Relaxed structures: MnSTe

Films of MnSTe with (100) faces were cut to different thicknesses. Each has the bulk's composition, and bare surfaces. Indices refer to the conventional cell of the ordered crystal (Pca21). The in-plane lattice was held at the bulk's, and all atoms relaxed.

The (100) surface of MnSTe (Pca21), 5.9 Å film, spin-polarized, relaxed in PBEsol (Quantum ESPRESSO):
12
Lattice="5.873 0 0 0 5.9009 0 0 0 17.4718" pbc="T T F"
Te 0.645 5.097 6.2
S 3.512 3.794 6.43
Mn 4.305 5.693 7.317
Mn 1.711 3.086 7.572
S 2.275 0.811 7.657
Te 5.172 2.172 7.689
S 2.275 3.762 9.815
Te 5.172 5.123 9.782
Mn 1.711 0.135 9.9
Mn 4.305 2.743 10.155
S 3.512 0.844 11.041
Te 0.645 2.147 11.272
